Relaxed structures: HfZr3O8

The amount of Y in HfZr3O8 was varied, by putting it in place of one Zr atom (site 1 of 2) in cells of 48 and 24 atoms. In each cell the atoms and the lattice relaxed.

Y substituting for Zr (site 1 of 2) in HfZr3O8 (P-4m2), 8.33% Y, spin-polarized, relaxed in r2SCAN (VASP):
{"group": "I-4m2", "cell": {"a": 7.218, "c": 20.858}, "sites": [["Hf", "2c", 0, 0.5, 0.25], ["Hf", "2d", 0, 0.5, 0.75], ["Hf", "4e", 0, 0, 0.2509], ["O", "8i", 0, 0.2307, 0.5768], ["O", "8i", 0, 0.2431, 0.8226], ["O", "8i", 0, 0.2454, 0.3251], ["O", "8i", 0, 0.2489, 0.0768], ["O", "8i", 0, 0.2522, 0.2023], ["O", "8i", 0, 0.2538, 0.7008], ["O", "8i", 0, 0.2552, 0.4513], ["O", "8i", 0, 0.2678, 0.9447], ["Y", "2a", 0, 0, 0], ["Zr", "2b", 0, 0, 0.5], ["Zr", "4f", 0, 0.5, 0], ["Zr", "16j", 0.2481, 0.2503, 0.8742]]}

Y substituting for Zr (site 1 of 2) in HfZr3O8 (P-4m2), 8.33% Y, spin-polarized, relaxed in PBEsol (Quantum ESPRESSO):
{"group": "I-4m2", "cell": {"a": 7.183, "c": 20.658}, "sites": [["Hf", "2c", 0, 0.5, 0.25], ["Hf", "2d", 0, 0.5, 0.75], ["Hf", "4e", 0, 0, 0.2509], ["O", "8i", 0, 0.2315, 0.5755], ["O", "8i", 0, 0.241, 0.8219], ["O", "8i", 0, 0.2431, 0.3243], ["O", "8i", 0, 0.249, 0.0758], ["O", "8i", 0, 0.2533, 0.2011], ["O", "8i", 0, 0.255, 0.6995], ["O", "8i", 0, 0.2554, 0.4502], ["O", "8i", 0, 0.2673, 0.944], ["Y", "2a", 0, 0, 0], ["Zr", "2b", 0, 0, 0.5], ["Zr", "4f", 0, 0.5, 0.5001], ["Zr", "16j", 0.2483, 0.2504, 0.8745]]}

Y substituting for Zr (site 1 of 2) in HfZr3O8 (P-4m2), 16.7% Y, spin-polarized, relaxed in r2SCAN (VASP):
24
Lattice="-3.6199 3.6182 0 -3.6199 -3.6182 0 3.6199 0 10.4913" pbc="T T T"
Zr -3.634 0.005 0.022
Y -0.014 0.005 0.019
O -5.307 0.005 1.157
O -1.962 0.005 1.157
O -3.634 -1.896 1.641
O -3.634 1.906 1.641
Zr -1.824 -1.804 2.666
Zr -1.824 1.814 2.666
O -5.513 0.005 3.719
O -1.755 0.005 3.719
O -3.634 -1.765 4.248
O -3.634 1.775 4.248
Hf -0.014 0.005 5.194
Hf -3.634 0.005 5.324
O -1.778 0.005 6.273
O 1.75 0.005 6.273
O -0.014 -1.886 6.802
O -0.014 1.895 6.802
Zr -1.824 -1.804 7.853
Zr -1.824 1.814 7.853
O -1.917 0.005 8.88
O 1.889 0.005 8.88
O -0.014 -1.663 9.361
O -0.014 1.673 9.361

Y substituting for Zr (site 1 of 2) in HfZr3O8 (P-4m2), 16.7% Y, spin-polarized, relaxed in PBEsol (Quantum ESPRESSO):
24
Lattice="-3.6009 3.6 0 -3.6009 -3.6 0 3.6009 0 10.3844" pbc="T T T"
Zr -3.615 0.005 0.016
Y -0.014 0.005 0.014
O -5.282 0.005 1.16
O -1.948 0.005 1.16
O -3.615 -1.88 1.606
O -3.615 1.89 1.606
Zr -1.815 -1.795 2.635
Zr -1.815 1.805 2.635
O -5.462 0.005 3.699
O -1.768 0.005 3.699
O -3.615 -1.769 4.182
O -3.615 1.779 4.182
Hf -3.615 0.005 5.247
Hf -0.014 0.005 5.167
O -1.786 0.005 6.232
O 1.758 0.005 6.232
O -0.014 -1.845 6.714
O -0.014 1.855 6.714
Zr -1.815 -1.795 7.778
Zr -1.815 1.805 7.778
O -1.902 0.005 8.807
O 1.873 0.005 8.807
O -0.014 -1.66 9.253
O -0.014 1.67 9.253
